Relaxed structures: SrNiO3

Biaxial strain was applied to SrNiO3 in the (11-20) plane. Positive strain is tensile. The atoms and the rest of the lattice relaxed, so that the only stress is the imposed one.

SrNiO3 (P63/mmc), unstable to distortion according to a learned potential, relaxed in r2SCAN+SOC (our DFT code):
{"group": "P6_3/mmc", "cell": {"a": 5.378, "c": 4.735}, "sites": [["Ni", "2a", 0, 0, 0], ["O", "6h", 0.1539, 0.3079, 0.75], ["Sr", "2c", "1/3", "2/3", 0.25]]}

SrNiO3 (P63/mmc), unstable to distortion according to a learned potential, relaxed in AM05 (SIESTA):
{"group": "P6_3/mmc", "cell": {"a": 5.346, "c": 4.756}, "sites": [["Ni", "2a", 0, 0, 0], ["O", "6h", 0.1555, 0.3111, 0.75], ["Sr", "2c", "1/3", "2/3", 0.25]]}

SrNiO3 (P63/mmc), +0.8% biaxial strain in the (11-20) plane, relaxed in HSE06 (our DFT code):
{"group": "Cmcm", "cell": {"a": 5.362, "b": 9.401, "c": 4.771}, "sites": [["Ni", "4a", 0, 0, 0], ["O", "4c", 0, 0.1505, 0.75], ["O", "8g", 0.2281, 0.0755, 0.25], ["Sr", "4c", 0, 0.3335, 0.25]]}

SrNiO3 (P63/mmc), +0.8% biaxial strain in the (11-20) plane, relaxed in PBEsol (our DFT code):
{"group": "Cmcm", "cell": {"a": 5.307, "b": 9.307, "c": 4.783}, "sites": [["Ni", "4a", 0, 0, 0], ["O", "4c", 0, 0.1538, 0.75], ["O", "8g", 0.2331, 0.0771, 0.25], ["Sr", "4c", 0, 0.3334, 0.25]]}

SrNiO3 (P63/mmc), +0.8% biaxial strain in the (11-20) plane, relaxed in r2SCAN (our DFT code):
{"group": "Cmcm", "cell": {"a": 5.355, "b": 9.389, "c": 4.773}, "sites": [["Ni", "4a", 0, 0, 0], ["O", "4c", 0, 0.1525, 0.75], ["O", "8g", 0.2311, 0.0765, 0.25], ["Sr", "4c", 0, 0.3334, 0.25]]}

SrNiO3 (P63/mmc), +0.8% biaxial strain in the (11-20) plane, relaxed in r2SCAN+SOC (our DFT code):
{"group": "Cmcm", "cell": {"a": 5.355, "b": 9.39, "c": 4.773}, "sites": [["Ni", "4a", 0, 0, 0], ["O", "4c", 0, 0.1525, 0.75], ["O", "8g", 0.2311, 0.0765, 0.25], ["Sr", "4c", 0, 0.3334, 0.25]]}

SrNiO3 (P63/mmc), +0.8% biaxial strain in the (11-20) plane, relaxed in AM05 (SIESTA):
{"group": "Cmcm", "cell": {"a": 5.323, "b": 9.334, "c": 4.79}, "sites": [["Ni", "4a", 0, 0, 0], ["O", "4c", 0, 0.1541, 0.75], ["O", "8g", 0.2335, 0.0773, 0.25], ["Sr", "4c", 0, 0.3335, 0.25]]}

SrNiO3 (P63/mmc), +1.6% biaxial strain in the (11-20) plane, relaxed in HSE06 (our DFT code):
{"group": "Cmcm", "cell": {"a": 5.342, "b": 9.476, "c": 4.808}, "sites": [["Ni", "4a", 0, 0, 0], ["O", "4c", 0, 0.1491, 0.75], ["O", "8g", 0.2283, 0.0749, 0.25], ["Sr", "4c", 0, 0.3338, 0.25]]}

SrNiO3 (P63/mmc), +1.6% biaxial strain in the (11-20) plane, relaxed in PBEsol (our DFT code):
{"group": "Cmcm", "cell": {"a": 5.284, "b": 9.381, "c": 4.821}, "sites": [["Ni", "4a", 0, 0, 0], ["O", "4c", 0, 0.1523, 0.75], ["O", "8g", 0.2332, 0.0766, 0.25], ["Sr", "4c", 0, 0.3336, 0.25]]}

SrNiO3 (P63/mmc), +1.6% biaxial strain in the (11-20) plane, relaxed in r2SCAN (our DFT code):
{"group": "Cmcm", "cell": {"a": 5.334, "b": 9.464, "c": 4.811}, "sites": [["Ni", "4a", 0, 0, 0], ["O", "4c", 0, 0.1511, 0.75], ["O", "8g", 0.2312, 0.0759, 0.25], ["Sr", "4c", 0, 0.3336, 0.25]]}

SrNiO3 (P63/mmc), +1.6% biaxial strain in the (11-20) plane, relaxed in r2SCAN+SOC (our DFT code):
{"group": "Cmcm", "cell": {"a": 5.334, "b": 9.464, "c": 4.811}, "sites": [["Ni", "4a", 0, 0, 0], ["O", "4c", 0, 0.1511, 0.75], ["O", "8g", 0.2312, 0.0759, 0.25], ["Sr", "4c", 0, 0.3336, 0.25]]}

SrNiO3 (P63/mmc), +1.6% biaxial strain in the (11-20) plane, relaxed in AM05 (SIESTA):
{"group": "Cmcm", "cell": {"a": 5.301, "b": 9.408, "c": 4.828}, "sites": [["Ni", "4a", 0, 0, 0], ["O", "4c", 0, 0.1526, 0.75], ["O", "8g", 0.2336, 0.0768, 0.25], ["Sr", "4c", 0, 0.3336, 0.25]]}

SrNiO3 (P63/mmc), +2.4% biaxial strain in the (11-20) plane, relaxed in HSE06 (our DFT code):
{"group": "Cmcm", "cell": {"a": 5.322, "b": 9.55, "c": 4.846}, "sites": [["Ni", "4a", 0, 0, 0], ["O", "4c", 0, 0.1477, 0.75], ["O", "8g", 0.2284, 0.0743, 0.25], ["Sr", "4c", 0, 0.3343, 0.25]]}

SrNiO3 (P63/mmc), +2.4% biaxial strain in the (11-20) plane, relaxed in PBEsol (our DFT code):
{"group": "Cmcm", "cell": {"a": 5.263, "b": 9.455, "c": 4.859}, "sites": [["Ni", "4a", 0, 0, 0], ["O", "4c", 0, 0.1508, 0.75], ["O", "8g", 0.2333, 0.0761, 0.25], ["Sr", "4c", 0, 0.334, 0.25]]}

SrNiO3 (P63/mmc), +2.4% biaxial strain in the (11-20) plane, relaxed in r2SCAN (our DFT code):
{"group": "Cmcm", "cell": {"a": 5.314, "b": 9.538, "c": 4.849}, "sites": [["Ni", "4a", 0, 0, 0], ["O", "4c", 0, 0.1496, 0.75], ["O", "8g", 0.2314, 0.0754, 0.25], ["Sr", "4c", 0, 0.3339, 0.25]]}

SrNiO3 (P63/mmc), +2.4% biaxial strain in the (11-20) plane, relaxed in r2SCAN+SOC (our DFT code):
{"group": "Cmcm", "cell": {"a": 5.314, "b": 9.539, "c": 4.849}, "sites": [["Ni", "4a", 0, 0, 0], ["O", "4c", 0, 0.1497, 0.75], ["O", "8g", 0.2314, 0.0754, 0.25], ["Sr", "4c", 0, 0.3339, 0.25]]}

SrNiO3 (P63/mmc), +2.4% biaxial strain in the (11-20) plane, relaxed in AM05 (SIESTA):
{"group": "Cmcm", "cell": {"a": 5.281, "b": 9.482, "c": 4.866}, "sites": [["Ni", "4a", 0, 0, 0], ["O", "4c", 0, 0.1511, 0.75], ["O", "8g", 0.2337, 0.0762, 0.25], ["Sr", "4c", 0, 0.334, 0.25]]}

SrNiO3 (P63/mmc), +2.4% biaxial strain in the (11-20) plane, other dimensions held, relaxed in HSE06 (our DFT code):
{"group": "Cmcm", "cell": {"a": 5.385, "b": 9.55, "c": 4.846}, "sites": [["Ni", "4a", 0, 0, 0], ["O", "4c", 0, 0.1478, 0.75], ["O", "8g", 0.2264, 0.0742, 0.25], ["Sr", "4c", 0, 0.3342, 0.25]]}

SrNiO3 (P63/mmc), +2.4% biaxial strain in the (11-20) plane, other dimensions held, relaxed in PBEsol (our DFT code):
{"group": "Cmcm", "cell": {"a": 5.331, "b": 9.455, "c": 4.859}, "sites": [["Ni", "4a", 0, 0, 0], ["O", "4c", 0, 0.151, 0.75], ["O", "8g", 0.2311, 0.0759, 0.25], ["Sr", "4c", 0, 0.3339, 0.25]]}

SrNiO3 (P63/mmc), +2.4% biaxial strain in the (11-20) plane, other dimensions held, relaxed in r2SCAN (our DFT code):
{"group": "Cmcm", "cell": {"a": 5.378, "b": 9.538, "c": 4.849}, "sites": [["Ni", "4a", 0, 0, 0], ["O", "4c", 0, 0.1498, 0.75], ["O", "8g", 0.2293, 0.0753, 0.25], ["Sr", "4c", 0, 0.3339, 0.25]]}

SrNiO3 (P63/mmc), +2.4% biaxial strain in the (11-20) plane, other dimensions held, relaxed in r2SCAN+SOC (our DFT code):
{"group": "Cmcm", "cell": {"a": 5.378, "b": 9.539, "c": 4.849}, "sites": [["Ni", "4a", 0, 0, 0], ["O", "4c", 0, 0.1498, 0.75], ["O", "8g", 0.2293, 0.0753, 0.25], ["Sr", "4c", 0, 0.3339, 0.25]]}

SrNiO3 (P63/mmc), +2.4% biaxial strain in the (11-20) plane, other dimensions held, relaxed in AM05 (SIESTA):
{"group": "Cmcm", "cell": {"a": 5.346, "b": 9.482, "c": 4.866}, "sites": [["Ni", "4a", 0, 0, 0], ["O", "4c", 0, 0.1513, 0.75], ["O", "8g", 0.2316, 0.076, 0.25], ["Sr", "4c", 0, 0.3339, 0.25]]}
